Relaxed structures from a DFT study of Ge (Fd-3m) with In on 0.463% of the Ge sites (2.0×10²⁰ cm⁻³); periodic array of neutral dopants, at the undoped r2SCAN lattice

They can include metastable forms, forms that only their symmetry keeps from distorting, and reference structures, such as a clean host or a free molecule. Many lattices were held, and may come from another functional.

A doped cell (215 Ge and 1 In atoms), relaxed in r2SCAN on the undoped crystal's lattice:
216
Lattice="17.0294 0 0 0 17.0294 0 0 0 17.0294" pbc="T T T"
Ge 0.731 0.688 0.731
Ge 6.386 0.71 0.709
Ge 12.041 0.731 0.731
Ge 3.544 3.544 0.706
Ge 9.224 3.549 0.711
Ge 14.88 3.569 0.731
Ge 0.706 6.382 0.706
Ge 6.386 6.386 0.71
Ge 12.061 6.386 0.711
Ge 3.548 9.224 0.71
Ge 9.225 9.225 0.71
Ge 14.901 9.224 0.709
Ge 0.711 12.062 0.711
Ge 6.387 12.063 0.71
Ge 12.066 12.066 0.706
Ge 3.548 14.899 0.711
Ge 9.228 14.905 0.706
Ge 14.922 14.879 0.731
Ge 4.967 2.129 2.129
Ge 16.317 2.126 2.119
Ge 2.127 4.965 2.127
Ge 7.804 4.967 2.129
Ge 4.966 7.804 2.129
Ge 10.643 7.806 2.129
Ge 16.32 7.805 2.129
Ge 2.129 10.643 2.129
Ge 7.806 10.644 2.129
Ge 13.481 10.644 2.129
Ge 4.968 13.481 2.129
Ge 10.645 13.483 2.127
Ge 7.805 16.32 2.129
Ge 13.484 16.323 2.119
Ge 10.621 2.125 2.151
Ge 13.485 4.989 2.151
Ge 16.316 13.459 2.151
Ge 2.151 16.324 2.151
Ge 14.901 0.71 3.545
Ge 0.706 3.544 3.544
Ge 6.386 3.549 3.548
Ge 12.061 3.549 3.548
Ge 3.547 6.385 3.547
Ge 9.224 6.386 3.548
Ge 0.71 9.224 3.548
Ge 6.386 9.224 3.547
Ge 12.062 9.225 3.548
Ge 3.548 12.062 3.548
Ge 9.225 12.063 3.547
Ge 0.711 14.899 3.548
Ge 6.387 14.9 3.548
Ge 12.066 14.905 3.544
Ge 3.563 0.709 3.563
Ge 9.209 0.71 3.563
Ge 14.901 6.401 3.563
Ge 14.901 12.047 3.563
Ge 2.129 2.129 4.967
Ge 7.798 2.131 4.974
Ge 13.482 2.129 4.966
Ge 4.966 4.967 4.966
Ge 10.643 4.967 4.968
Ge 16.32 4.967 4.967
Ge 2.129 7.804 4.966
Ge 7.805 7.805 4.967
Ge 13.48 7.812 4.974
Ge 4.967 10.643 4.967
Ge 10.643 10.644 4.966
Ge 16.322 10.636 4.974
Ge 2.129 13.481 4.968
Ge 7.806 13.481 4.966
Ge 13.481 13.482 4.967
Ge 4.974 16.318 4.974
Ge 10.643 16.32 4.967
Ge 16.32 16.32 4.966
Ge 0.709 0.71 6.386
Ge 6.386 0.71 6.386
Ge 12.063 0.71 6.386
Ge 3.548 3.549 6.386
Ge 9.225 3.549 6.387
Ge 14.901 3.548 6.386
Ge 0.71 6.386 6.386
Ge 6.386 6.386 6.386
Ge 12.062 6.386 6.387
Ge 3.547 9.224 6.386
Ge 9.225 9.224 6.386
Ge 14.901 9.224 6.386
Ge 0.71 12.063 6.387
Ge 6.386 12.063 6.386
Ge 12.062 12.063 6.386
Ge 3.548 14.9 6.387
Ge 9.225 14.9 6.386
Ge 14.901 14.901 6.386
Ge 4.974 2.131 7.798
Ge 10.643 2.129 7.805
Ge 16.32 2.129 7.806
Ge 2.129 4.967 7.804
Ge 7.806 4.967 7.806
Ge 13.481 4.967 7.805
Ge 4.967 7.805 7.805
Ge 10.643 7.804 7.806
Ge 16.322 7.812 7.798
Ge 2.129 10.644 7.806
Ge 7.805 10.643 7.805
Ge 13.48 10.636 7.798
Ge 4.966 13.481 7.806
Ge 10.643 13.481 7.804
Ge 16.32 13.482 7.805
Ge 2.129 16.32 7.805
Ge 7.798 16.318 7.798
Ge 13.482 16.32 7.806
Ge 3.563 0.71 9.209
Ge 9.209 0.709 9.209
Ge 14.901 0.71 9.227
Ge 0.711 3.549 9.224
Ge 6.387 3.549 9.225
Ge 12.066 3.544 9.228
Ge 3.548 6.386 9.224
Ge 9.225 6.385 9.225
Ge 14.901 6.401 9.209
Ge 0.71 9.225 9.225
Ge 6.386 9.224 9.225
Ge 12.062 9.224 9.225
Ge 14.901 12.047 9.209
Ge 3.547 12.063 9.225
Ge 9.224 12.062 9.224
Ge 0.706 14.905 9.228
Ge 6.386 14.9 9.225
Ge 12.061 14.899 9.224
Ge 2.151 2.125 10.621
Ge 7.805 2.129 10.643
Ge 4.968 4.967 10.643
Ge 10.645 4.965 10.645
Ge 16.316 4.989 10.621
Ge 2.129 7.806 10.643
Ge 7.806 7.804 10.643
Ge 13.481 7.805 10.643
Ge 4.966 10.644 10.643
Ge 10.643 10.643 10.643
Ge 16.32 10.644 10.643
Ge 2.127 13.483 10.645
Ge 7.804 13.481 10.643
Ge 13.485 13.459 10.621
Ge 4.967 16.32 10.643
Ge 10.621 16.324 10.621
Ge 13.484 2.126 10.653
Ge 16.317 16.323 10.653
Ge 0.731 0.731 12.041
Ge 12.041 0.688 12.041
Ge 14.922 3.569 12.041
Ge 14.88 14.879 12.041
Ge 6.386 0.71 12.063
Ge 3.548 3.549 12.061
Ge 9.228 3.544 12.066
Ge 0.711 6.386 12.061
Ge 6.387 6.386 12.062
Ge 12.066 6.382 12.066
Ge 3.548 9.225 12.062
Ge 9.225 9.224 12.062
Ge 14.901 9.224 12.063
Ge 0.706 12.066 12.066
Ge 6.386 12.063 12.062
Ge 12.061 12.062 12.061
Ge 3.544 14.905 12.066
Ge 9.224 14.899 12.061
Ge 16.379 2.188 13.422
Ge 13.422 16.26 13.422
Ge 4.966 2.129 13.482
Ge 10.653 2.126 13.484
Ge 2.151 4.989 13.485
Ge 7.805 4.967 13.481
Ge 13.484 4.958 13.484
Ge 4.974 7.812 13.48
Ge 10.643 7.805 13.481
Ge 16.32 7.804 13.482
Ge 2.129 10.644 13.481
Ge 7.798 10.636 13.48
Ge 13.482 10.644 13.482
Ge 4.967 13.482 13.481
Ge 10.621 13.459 13.485
Ge 16.317 13.491 13.484
Ge 2.119 16.323 13.484
Ge 7.806 16.32 13.482
Ge 3.545 0.71 14.901
Ge 9.227 0.71 14.901
In 14.901 0.71 14.901
Ge 6.386 3.548 14.901
Ge 0.731 3.569 14.88
Ge 12.041 3.569 14.922
Ge 3.563 6.401 14.901
Ge 9.209 6.401 14.901
Ge 14.901 6.384 14.901
Ge 0.709 9.224 14.901
Ge 6.386 9.224 14.901
Ge 12.063 9.224 14.901
Ge 3.563 12.047 14.901
Ge 9.209 12.047 14.901
Ge 14.901 12.065 14.901
Ge 0.731 14.879 14.922
Ge 6.386 14.901 14.901
Ge 12.041 14.879 14.88
Ge 2.119 2.126 16.317
Ge 7.806 2.129 16.32
Ge 4.967 4.967 16.32
Ge 10.621 4.989 16.316
Ge 16.317 4.958 16.317
Ge 2.129 7.805 16.32
Ge 7.798 7.812 16.322
Ge 13.482 7.804 16.32
Ge 4.974 10.636 16.322
Ge 10.643 10.644 16.32
Ge 16.32 10.644 16.32
Ge 2.151 13.459 16.316
Ge 7.805 13.482 16.32
Ge 13.484 13.491 16.317
Ge 4.966 16.32 16.32
Ge 10.653 16.323 16.317
Ge 13.422 2.188 16.379
Ge 16.379 16.26 16.379
